Relaxed structures: MoCo8

Films of MoCo8 were cut with (100), (110) or (101) faces. Each has the bulk's composition, and bare surfaces. Indices refer to the conventional cell of the ordered crystal (I4/mmm). On the cubic axes of the simpler crystal in which Co and Mo aren't told apart, (100) is of the type {110}, (110) is of the type {100} and (101) is of the type {311}. The in-plane lattice was held at the bulk's, and all atoms relaxed.

The (100) surface of MoCo8 (I4/mmm), 14.9 Å film, spin-polarized, relaxed in PBEsol:
36
Lattice="7.4333 0 0 0 3.4974 0 0 0 26.6889" pbc="T T F"
Co 2.437 0 6.599
Co 4.997 0 6.599
Co 0 0 6.674
Mo 3.717 1.749 7.652
Co 1.194 1.749 7.755
Co 6.24 1.749 7.755
Co 0 0 8.987
Co 2.443 0 9.046
Co 4.99 0 9.046
Co 1.274 1.749 10.206
Co 3.717 1.749 10.236
Co 6.16 1.749 10.206
Mo 0 0 11.507
Co 2.511 0 11.484
Co 4.922 0 11.484
Co 3.717 1.749 12.68
Co 1.266 1.749 12.758
Co 6.167 1.749 12.758
Co 2.45 0 13.931
Co 4.983 0 13.931
Co 0 0 14.009
Co 1.205 1.749 15.204
Mo 3.717 1.749 15.182
Co 6.228 1.749 15.204
Co 0 0 16.453
Co 2.443 0 16.483
Co 4.99 0 16.483
Co 1.274 1.749 17.643
Co 6.16 1.749 17.643
Co 3.717 1.749 17.702
Co 2.523 0 18.934
Co 4.91 0 18.934
Mo 0 0 19.037
Co 3.717 1.749 20.014
Co 1.28 1.749 20.09
Co 6.153 1.749 20.09

The (110) surface of MoCo8 (I4/mmm), 15.8 Å film, spin-polarized, relaxed in PBEsol:
27
Lattice="3.4974 0 0 -1.7487 5.2561 0 0 0 27.1029" pbc="T T F"
Co 0 0 6.556
Co 1.749 1.818 6.59
Co 0 3.438 6.59
Mo 1.749 0 8.24
Co 0 1.805 8.297
Co 1.749 3.451 8.297
Co 0 0 10.094
Co 1.749 1.768 10.076
Co 0 3.488 10.076
Co 1.749 0 11.75
Co 0 1.773 11.774
Co 1.749 3.483 11.774
Mo 0 0 13.551
Co 1.749 1.794 13.551
Co 0 3.462 13.551
Co 0 1.773 15.328
Co 1.749 3.483 15.328
Co 1.749 0 15.353
Co 0 0 17.009
Co 1.749 1.768 17.027
Co 0 3.488 17.027
Co 0 1.805 18.806
Co 1.749 3.451 18.806
Mo 1.749 0 18.863
Co 0 0 20.547
Co 1.749 1.818 20.513
Co 0 3.438 20.513

The (110) surface of MoCo8 (I4/mmm), 15.8 Å film, spin-polarized, relaxed in r2SCAN (doubtful):
27
Lattice="3.5655 0 0 -1.7827 5.3496 0 0 0 27.1029" pbc="T T F"
Co 0 0 6.405
Co 1.783 1.822 6.463
Co 0 3.527 6.463
Mo 1.783 0 8.188
Co 0 1.822 8.219
Co 1.783 3.527 8.219
Co 0 0 10.046
Co 1.783 1.813 10.027
Co 0 3.536 10.027
Co 1.783 0 11.728
Co 0 1.812 11.742
Co 1.783 3.537 11.742
Mo 0 0 13.551
Co 1.783 1.832 13.551
Co 0 3.518 13.551
Co 1.783 0 15.375
Co 0 1.812 15.361
Co 1.783 3.537 15.361
Co 0 0 17.057
Co 1.783 1.813 17.076
Co 0 3.536 17.076
Mo 1.783 0 18.915
Co 0 1.822 18.884
Co 1.783 3.527 18.884
Co 1.783 1.822 20.64
Co 0 3.527 20.64
Co 0 0 20.698

The (101) surface of MoCo8 (I4/mmm), 12.7 Å film, spin-polarized, relaxed in PBEsol (doubtful):
36
Lattice="5.5394 0 0 -0.552 5.5118 0 0 0 24.6296" pbc="T T F"
Co 1.208 0.634 6.632
Co 2.708 2.562 6.642
Co 4.477 4.246 6.632
Mo 4.417 1.015 7.5
Co 0.579 2.845 7.58
Co 2.214 4.652 7.58
Co 2.191 1.327 8.627
Co 3.886 3.199 8.627
Co 0.022 4.992 8.642
Co 0.019 1.663 9.647
Co 3.335 5.327 9.647
Co 1.644 3.525 9.67
Co 1.644 0.147 10.746
Co 5.005 3.861 10.746
Mo 3.334 1.995 10.777
Co 5.013 0.476 11.795
Co 1.064 2.326 11.757
Co 2.779 4.222 11.757
Co 0.545 4.519 12.834
Co 2.78 0.773 12.872
Co 4.495 2.669 12.872
Co 0.554 1.134 13.884
Mo 2.224 3 13.853
Co 3.914 4.848 13.884
Co 3.915 1.47 14.96
Co 0 3.332 14.983
Co 1.672 5.18 14.983
Co 5.536 0.003 15.988
Co 1.673 1.796 16.003
Co 3.367 3.668 16.003
Co 3.344 0.343 17.05
Co 4.979 2.15 17.05
Mo 1.141 3.98 17.129
Co 1.081 0.749 17.998
Co 2.85 2.433 17.988
Co 4.35 4.361 17.998

The (101) surface of MoCo8 (I4/mmm), 12.7 Å film, spin-polarized, relaxed in r2SCAN (doubtful):
36
Lattice="5.6388 -0.0008 0 -0.5628 5.6107 0 0 0 24.6296" pbc="T T F"
Co 1.203 0.652 6.569
Co 2.711 2.648 6.58
Co 4.547 4.347 6.569
Mo 4.457 1.068 7.373
Co 0.58 2.908 7.525
Co 2.24 4.743 7.525
Co 2.234 1.349 8.581
Co 3.956 3.252 8.581
Co 0.027 5.077 8.597
Co 0.03 1.68 9.606
Co 1.67 3.59 9.613
Co 3.408 5.412 9.606
Co 1.674 0.134 10.712
Mo 3.391 2.033 10.744
Co 5.11 3.931 10.712
Co 1.075 2.362 11.746
Co 2.833 4.305 11.746
Co 5.106 0.481 11.804
Co 0.552 4.602 12.826
Co 2.825 0.779 12.883
Co 4.582 2.722 12.883
Co 0.548 1.153 13.917
Mo 2.266 3.051 13.885
Co 3.984 4.95 13.917
Co 3.987 1.494 15.017
Co -0.012 3.405 15.023
Co 1.687 5.282 15.023
Co 5.631 0.007 16.033
Co 1.701 1.832 16.048
Co 3.423 3.735 16.048
Co 3.417 0.341 17.104
Co 5.078 2.176 17.104
Mo 1.2 4.015 17.257
Co 2.946 2.436 18.05
Co 1.111 0.736 18.061
Co 4.454 4.431 18.061
